Relaxed structures: Ti2AgCuAl2

One point defect at a time was put into Ti2AgCuAl2: Ag-on-Ti antisite (next to 3 Ag, 5 Al, 4 Cu and 4 Ti); Ag vacancy (12-fold site). The perfect cell has 36 atoms. Its lattice was held, and the atoms relaxed.

Ti2AgCuAl2 (Amm2), spin-polarized, relaxed in r2SCAN:
{"group": "Amm2", "cell": {"a": 8.237, "b": 5.138, "c": 8.869}, "sites": [["Ag", "2a", 0, 0, 0.1678], ["Ag", "2b", 0.5, 0, 0.826], ["Al", "4c", 0.2635, 0, 0.0084], ["Al", "4d", 0, 0.2447, 0.4118], ["Cu", "4e", 0.5, 0.2402, 0.582], ["Ti", "4c", 0.1923, 0, 0.6617], ["Ti", "4c", 0.3184, 0, 0.3392]]}

Ti2AgCuAl2 (Amm2), spin-polarized, relaxed in PBEsol:
{"group": "Amm2", "cell": {"a": 8.156, "b": 5.121, "c": 8.806}, "sites": [["Ag", "2a", 0, 0, 0.167], ["Ag", "2b", 0.5, 0, 0.826], ["Al", "4c", 0.2635, 0, 0.0094], ["Al", "4d", 0, 0.244, 0.4105], ["Cu", "4e", 0.5, 0.2388, 0.5817], ["Ti", "4c", 0.1928, 0, 0.6617], ["Ti", "4c", 0.3196, 0, 0.3403]]}

A neutral Ag-on-Ti antisite (next to 3 Ag, 5 Al, 4 Cu and 4 Ti) in Ti2AgCuAl2 (Amm2), 36-atom cell, spin-polarized, relaxed in r2SCAN:
36
Lattice="8.2369 0 0 0 0 8.8685 0 -7.7065 -4.4343" pbc="T T T"
Ag 4.105 -5.152 -1.548
Ti 2.604 -2.561 -1.419
Ti 5.603 -2.579 -1.428
Al 8.212 -6.445 -0.778
Al 0.004 -3.833 -0.792
Al 2.168 -5.119 0.087
Al 6.06 -5.129 0.072
Al 2.184 0 0.084
Al 6.075 0 0.065
Cu 4.119 -6.464 0.74
Cu 4.112 -3.805 0.729
Cu 4.141 -1.357 0.697
Ti 1.578 -2.584 1.422
Ti 6.672 -2.566 1.44
Ag 0 -5.147 1.487
Ag 0.003 0 1.495
Ag 4.105 -2.555 2.886
Ti 2.604 -5.146 3.015
Ti 5.603 -5.127 3.006
Ag 2.6 0 2.981
Ti 5.647 0 3.012
Al 0.004 -3.873 3.643
Al 0.012 -6.393 3.663
Al 8.212 -1.261 3.656
Al 2.168 -2.588 4.521
Al 6.06 -2.577 4.506
Cu 4.141 -6.35 5.131
Cu 4.112 -3.901 5.163
Cu 4.119 -1.243 5.175
Ti 1.578 -5.122 5.856
Ti 6.672 -5.14 5.874
Ag 0 -2.559 5.922
Ti 1.585 0 5.915
Ti 6.676 0 5.856
Ag 4.121 0 7.323
Al 0.012 -1.314 8.097

A neutral Ag-on-Ti antisite (next to 3 Ag, 5 Al, 4 Cu and 4 Ti) in Ti2AgCuAl2 (Amm2), 36-atom cell, spin-polarized, relaxed in PBEsol:
36
Lattice="8.1564 0 0 0 0 8.8063 0 -7.6814 -4.4031" pbc="T T T"
Ag 4.062 -5.137 -1.535
Ti 2.586 -2.553 -1.397
Ti 5.532 -2.572 -1.412
Al 8.099 -6.429 -0.781
Al 0.005 -3.817 -0.798
Al 2.146 -5.088 0.102
Al 6.001 -5.116 0.081
Al 2.164 0 0.063
Al 6.023 0 0.09
Cu 4.076 -6.447 0.728
Cu 4.084 -3.782 0.726
Cu 4.103 -1.354 0.686
Ti 1.576 -2.557 1.417
Ti 6.61 -2.561 1.435
Ag 0.004 -5.129 1.469
Ag 0.012 0 1.478
Ag 4.062 -2.545 2.868
Ti 2.586 -5.128 3.006
Ti 5.532 -5.109 2.991
Ag 2.569 0 2.961
Ti 5.551 0 3.011
Al 0.008 -6.371 3.62
Al 0.005 -3.865 3.605
Al 8.099 -1.253 3.622
Al 2.146 -2.593 4.505
Al 6.001 -2.565 4.484
Cu 4.103 -6.328 5.089
Cu 4.084 -3.899 5.129
Cu 4.076 -1.234 5.131
Ti 1.576 -5.124 5.82
Ti 6.61 -5.12 5.838
Ti 6.625 0 5.816
Ag 0.004 -2.552 5.872
Ti 1.597 0 5.863
Ag 4.101 0 7.263
Al 0.008 -1.31 8.023

A neutral Ag vacancy (12-fold site) in Ti2AgCuAl2 (Amm2), 36-atom cell, spin-polarized, relaxed in r2SCAN:
{"group": "Amm2", "cell": {"a": 8.237, "b": 15.413, "c": 8.869}, "sites": [["Ag", "2a", 0, 0, 0.1629], ["Ag", "4d", 0, 0.1675, 0.6674], ["Ag", "4e", 0.5, 0.164, 0.328], ["Al", "4c", 0.275, 0, 0.9887], ["Al", "4d", 0, 0.0814, 0.4102], ["Al", "4d", 0, 0.0847, 0.9104], ["Al", "4d", 0, 0.2484, 0.912], ["Al", "8f", 0.2654, 0.1648, 0.5109], ["Cu", "4e", 0.5, 0.0783, 0.6068], ["Cu", "4e", 0.5, 0.0866, 0.0773], ["Cu", "4e", 0.5, 0.2471, 0.0843], ["Ti", "4c", 0.1938, 0, 0.6622], ["Ti", "4c", 0.3185, 0, 0.3379], ["Ti", "8f", 0.1946, 0.165, 0.1604], ["Ti", "8f", 0.3199, 0.168, 0.8388]]}

A neutral Ag vacancy (12-fold site) in Ti2AgCuAl2 (Amm2), 36-atom cell, spin-polarized, relaxed in PBEsol:
{"group": "Amm2", "cell": {"a": 8.156, "b": 15.363, "c": 8.806}, "sites": [["Ag", "2a", 0, 0, 0.1601], ["Ag", "4d", 0, 0.1676, 0.6663], ["Ag", "4e", 0.5, 0.1636, 0.3291], ["Al", "4c", 0.2783, 0, 0.982], ["Al", "4d", 0, 0.0809, 0.4087], ["Al", "4d", 0, 0.0847, 0.9078], ["Al", "4d", 0, 0.2483, 0.9108], ["Al", "8f", 0.2659, 0.1641, 0.5129], ["Cu", "4e", 0.5, 0.0782, 0.6136], ["Cu", "4e", 0.5, 0.0869, 0.079], ["Cu", "4e", 0.5, 0.2468, 0.0851], ["Ti", "4c", 0.1985, 0, 0.6621], ["Ti", "4c", 0.32, 0, 0.3348], ["Ti", "8f", 0.1959, 0.1649, 0.1603], ["Ti", "8f", 0.321, 0.1693, 0.8407]]}
